Magnetic moments of Co2Ag2Cd9 (Fmm2)

The starting structure is that of Li9Ag4 (Fmm2), with the Ag on one of its sites replaced by Co, and Li replaced by Cd.

Method
VASP relaxed the atoms and the lattice in PBE, with PBE PAW potentials (Co, Ag, Cd), a 520 eV cutoff, Gaussian smearing of 0.1 eV and 4×4×4 k-points along the computed cell's own vectors. The spins are collinear and spin–orbit coupling is left out, so no moment has an orbital part. An atom's moment is the part within a sphere round it, so the atoms' moments needn't add up to the cell's. In a test, such moments on V to Ni lay typically 0.2 to 0.4 μB from measured ordered moments. In a test, a search of spin orders like the one below ended with antiparallel spins for three in four known antiferromagnets, and with parallel ones for seven in eight ferromagnets.

Computing times, on virtual CPUs of a shared Intel Xeon server
Method | k-points | Work | Runs | Total CPU time
PBE (VASP) | 4×4×4 | 1 cell of 26 atoms, relaxed | 5 | 9.6 h
A total includes any relaxation, mostly from another method's geometry, and further runs for band edges, spin states, other properties or references, whose cells and meshes can differ.

A machine-learned potential finds that the relaxed structure, once disturbed, distorts and gains about 13 meV per atom or more. The PBE formation energy is against the pure elements, each relaxed by the same method, and has no fitted corrections. In a test on known compounds, such values lay typically 0.05 eV per atom from measured enthalpies, and over 0.18 in one case of ten.

Structure
The crystal is orthorhombic (Fmm2). Its 26-atom cell in POSCAR format:
Co2Ag2Cd9
1.0
0 7.0853 5.1067
7.0057 0 5.1067
7.0057 7.0853 0
Co Ag Cd
4 4 18
Direct
0.0148 0.0168 0.3654
0.397 0.6346 0.9832
0.0168 0.0148 0.603
0.6346 0.397 0.9852
0.6589 0.0015 0.3411
0.0015 0.6589 0.9985
0.6461 0.6461 0.3539
0.3527 0.3527 0.6473
0.0037 0.7802 0.2198
0.7802 0.0037 0.9963
0.2431 0.9849 0.7569
0.9849 0.2431 0.0151
0.2738 0.6503 0.3497
0.9823 0.3686 0.3513
0.7022 0.6487 0.6314
0.6503 0.2738 0.7262
0.3686 0.9823 0.2978
0.6487 0.7022 0.0177
0.3348 0.6935 0.6652
0.6582 0.981 0.6552
0.3448 0.2944 0.3418
0.6935 0.3348 0.3065
0.981 0.6582 0.7056
0.2944 0.3448 0.019
0.0012 0.3318 0.6682
0.3318 0.0012 0.9988

Spin moments in μB, in the same order of atoms:
PBE: 1.61 1.61 1.61 1.61 0.01 0.01 0.00 0.00 0.00 0.00 0.00 0.00 0.00 −0.01 −0.01 0.00 −0.01 −0.01 0.00 −0.01 −0.01 0.00 −0.01 −0.01 0.00 0.00

Results
Net spin moment of the 26-atom cell: PBE gives 6.43 μB
Formation energy: PBE gives 0.132 eV/atom
Volume: PBE gives 19.50 Å³ per atom

In PBE the state given has parallel spins, and no gap or one of under 0.1 eV. Its spins started with sizes of 2.5 μB on Co. The crystal was first relaxed from a start with parallel spins, and two other patterns of signs were then tried at that geometry. The first state is the one given. The nearest other had antiparallel spins that cancel, and lay 17 meV per atom of Co above it. An order that wasn't tried may lie lower. The relaxation kept the symmetry of the atoms and their starting spins. Any distortions of under 0.02 Å were then averaged out.

As the formation energy is positive, the crystal is unstable against its elements in this method.